Relaxed structures: Ru3Co2Al5

In Ru3Co2Al5, every Co atom was replaced by Ni or Cu. Each began in the structure of Ru3Co2Al5, and the atoms and the lattice relaxed within its symmetry.

Ru3Co2Al5 (P4/mmm), relaxed in r2SCAN (our DFT code):
{"group": "P4/mmm", "cell": {"a": 2.929, "c": 14.624}, "sites": [["Al", "1b", 0, 0, 0.5], ["Al", "2g", 0, 0, 0.104], ["Al", "2g", 0, 0, 0.3085], ["Co", "2h", 0.5, 0.5, 0.4064], ["Ru", "1c", 0.5, 0.5, 0], ["Ru", "2h", 0.5, 0.5, 0.2083]]}

Ru3Co2Al5 (P4/mmm), relaxed in PBEsol (our DFT code):
{"group": "P4/mmm", "cell": {"a": 2.924, "c": 14.599}, "sites": [["Al", "1b", 0, 0, 0.5], ["Al", "2g", 0, 0, 0.1038], ["Al", "2g", 0, 0, 0.3088], ["Co", "2h", 0.5, 0.5, 0.4063], ["Ru", "1c", 0.5, 0.5, 0], ["Ru", "2h", 0.5, 0.5, 0.208]]}

Ru3Co2Al5 (P4/mmm), relaxed in optB88-vdW (VASP):
{"group": "P4/mmm", "cell": {"a": 2.951, "c": 14.718}, "sites": [["Al", "1b", 0, 0, 0.5], ["Al", "2g", 0, 0, 0.104], ["Al", "2g", 0, 0, 0.3088], ["Co", "2h", 0.5, 0.5, 0.4066], ["Ru", "1c", 0.5, 0.5, 0], ["Ru", "2h", 0.5, 0.5, 0.2083]]}

Ru3Co2Al5 (P4/mmm), relaxed in rSCAN (VASP):
{"group": "P4/mmm", "cell": {"a": 2.928, "c": 14.625}, "sites": [["Al", "1b", 0, 0, 0.5], ["Al", "2g", 0, 0, 0.1042], ["Al", "2g", 0, 0, 0.309], ["Co", "2h", 0.5, 0.5, 0.4067], ["Ru", "1c", 0.5, 0.5, 0], ["Ru", "2h", 0.5, 0.5, 0.2086]]}

Ru3Co2Al5 (P4/mmm), relaxed in mBEEF (VASP):
{"group": "P4/mmm", "cell": {"a": 2.918, "c": 14.552}, "sites": [["Al", "1b", 0, 0, 0.5], ["Al", "2g", 0, 0, 0.1039], ["Al", "2g", 0, 0, 0.3073], ["Co", "2h", 0.5, 0.5, 0.4062], ["Ru", "1c", 0.5, 0.5, 0], ["Ru", "2h", 0.5, 0.5, 0.2081]]}

Ru3Co2Al5 (P4/mmm), relaxed in HSE06 (our DFT code):
{"group": "P4/mmm", "cell": {"a": 2.925, "c": 14.517}, "sites": [["Al", "1b", 0, 0, 0.5], ["Al", "2g", 0, 0, 0.1031], ["Al", "2g", 0, 0, 0.3064], ["Co", "2h", 0.5, 0.5, 0.4066], ["Ru", "1c", 0.5, 0.5, 0], ["Ru", "2h", 0.5, 0.5, 0.2085]]}

Ru3Co2Al5 (P4/mmm), relaxed in HISS (our DFT code):
{"group": "P4/mmm", "cell": {"a": 2.914, "c": 14.437}, "sites": [["Al", "1b", 0, 0, 0.5], ["Al", "2g", 0, 0, 0.1031], ["Al", "2g", 0, 0, 0.3061], ["Co", "2h", 0.5, 0.5, 0.4067], ["Ru", "1c", 0.5, 0.5, 0], ["Ru", "2h", 0.5, 0.5, 0.2086]]}

Ru3Ni2Al5 (P4/mmm), relaxed in r2SCAN (our DFT code):
{"group": "P4/mmm", "cell": {"a": 2.973, "c": 14.393}, "sites": [["Al", "1b", 0, 0, 0.5], ["Al", "2g", 0, 0, 0.1039], ["Al", "2g", 0, 0, 0.3057], ["Ni", "2h", 0.5, 0.5, 0.4076], ["Ru", "1c", 0.5, 0.5, 0], ["Ru", "2h", 0.5, 0.5, 0.2093]]}

Ru3Ni2Al5 (P4/mmm), relaxed in PBEsol (our DFT code):
{"group": "P4/mmm", "cell": {"a": 2.968, "c": 14.369}, "sites": [["Al", "1b", 0, 0, 0.5], ["Al", "2g", 0, 0, 0.1037], ["Al", "2g", 0, 0, 0.306], ["Ni", "2h", 0.5, 0.5, 0.4075], ["Ru", "1c", 0.5, 0.5, 0], ["Ru", "2h", 0.5, 0.5, 0.209]]}

Ru3Ni2Al5 (P4/mmm), relaxed in optB88-vdW (VASP):
{"group": "P4/mmm", "cell": {"a": 2.998, "c": 14.474}, "sites": [["Al", "1b", 0, 0, 0.5], ["Al", "2g", 0, 0, 0.1037], ["Al", "2g", 0, 0, 0.3057], ["Ni", "2h", 0.5, 0.5, 0.4077], ["Ru", "1c", 0.5, 0.5, 0], ["Ru", "2h", 0.5, 0.5, 0.2093]]}

Ru3Ni2Al5 (P4/mmm), relaxed in rSCAN (VASP):
{"group": "P4/mmm", "cell": {"a": 2.974, "c": 14.387}, "sites": [["Al", "1b", 0, 0, 0.5], ["Al", "2g", 0, 0, 0.1041], ["Al", "2g", 0, 0, 0.3061], ["Ni", "2h", 0.5, 0.5, 0.4081], ["Ru", "1c", 0.5, 0.5, 0], ["Ru", "2h", 0.5, 0.5, 0.2096]]}

Ru3Ni2Al5 (P4/mmm), relaxed in HSE06 (our DFT code):
{"group": "P4/mmm", "cell": {"a": 2.974, "c": 14.308}, "sites": [["Al", "1b", 0, 0, 0.5], ["Al", "2g", 0, 0, 0.1025], ["Al", "2g", 0, 0, 0.3031], ["Ni", "2h", 0.5, 0.5, 0.4075], ["Ru", "1c", 0.5, 0.5, 0], ["Ru", "2h", 0.5, 0.5, 0.2091]]}

Ru3Cu2Al5 (P4/mmm), relaxed in r2SCAN (our DFT code):
{"group": "P4/mmm", "cell": {"a": 2.998, "c": 14.658}, "sites": [["Al", "1b", 0, 0, 0.5], ["Al", "2g", 0, 0, 0.1009], ["Al", "2g", 0, 0, 0.2961], ["Cu", "2h", 0.5, 0.5, 0.4], ["Ru", "1c", 0.5, 0.5, 0], ["Ru", "2h", 0.5, 0.5, 0.2046]]}

Ru3Cu2Al5 (P4/mmm), relaxed in PBEsol (our DFT code):
{"group": "P4/mmm", "cell": {"a": 2.993, "c": 14.627}, "sites": [["Al", "1b", 0, 0, 0.5], ["Al", "2g", 0, 0, 0.1008], ["Al", "2g", 0, 0, 0.2965], ["Cu", "2h", 0.5, 0.5, 0.3999], ["Ru", "1c", 0.5, 0.5, 0], ["Ru", "2h", 0.5, 0.5, 0.2045]]}

Ru3Cu2Al5 (P4/mmm), relaxed in optB88-vdW (VASP):
{"group": "P4/mmm", "cell": {"a": 3.027, "c": 14.753}, "sites": [["Al", "1b", 0, 0, 0.5], ["Al", "2g", 0, 0, 0.1004], ["Al", "2g", 0, 0, 0.2953], ["Cu", "2h", 0.5, 0.5, 0.3998], ["Ru", "1c", 0.5, 0.5, 0], ["Ru", "2h", 0.5, 0.5, 0.2044]]}

Ru3Cu2Al5 (P4/mmm), relaxed in rSCAN (VASP):
{"group": "P4/mmm", "cell": {"a": 3.002, "c": 14.645}, "sites": [["Al", "1b", 0, 0, 0.5], ["Al", "2g", 0, 0, 0.1009], ["Al", "2g", 0, 0, 0.2961], ["Cu", "2h", 0.5, 0.5, 0.4004], ["Ru", "1c", 0.5, 0.5, 0], ["Ru", "2h", 0.5, 0.5, 0.2049]]}

Ru3Cu2Al5 (P4/mmm), relaxed in mBEEF (VASP):
{"group": "P4/mmm", "cell": {"a": 2.982, "c": 14.627}, "sites": [["Al", "1b", 0, 0, 0.5], ["Al", "2g", 0, 0, 0.1007], ["Al", "2g", 0, 0, 0.2955], ["Cu", "2h", 0.5, 0.5, 0.4002], ["Ru", "1c", 0.5, 0.5, 0], ["Ru", "2h", 0.5, 0.5, 0.2043]]}

Ru3Cu2Al5 (P4/mmm), relaxed in HSE06 (our DFT code):
{"group": "P4/mmm", "cell": {"a": 3.0, "c": 14.726}, "sites": [["Al", "1b", 0, 0, 0.5], ["Al", "2g", 0, 0, 0.0989], ["Al", "2g", 0, 0, 0.2906], ["Cu", "2h", 0.5, 0.5, 0.3976], ["Ru", "1c", 0.5, 0.5, 0], ["Ru", "2h", 0.5, 0.5, 0.2026]]}

Ru3Cu2Al5 (P4/mmm), relaxed in HISS (our DFT code):
{"group": "P4/mmm", "cell": {"a": 2.99, "c": 14.682}, "sites": [["Al", "1b", 0, 0, 0.5], ["Al", "2g", 0, 0, 0.0985], ["Al", "2g", 0, 0, 0.2898], ["Cu", "2h", 0.5, 0.5, 0.3973], ["Ru", "1c", 0.5, 0.5, 0], ["Ru", "2h", 0.5, 0.5, 0.2023]]}
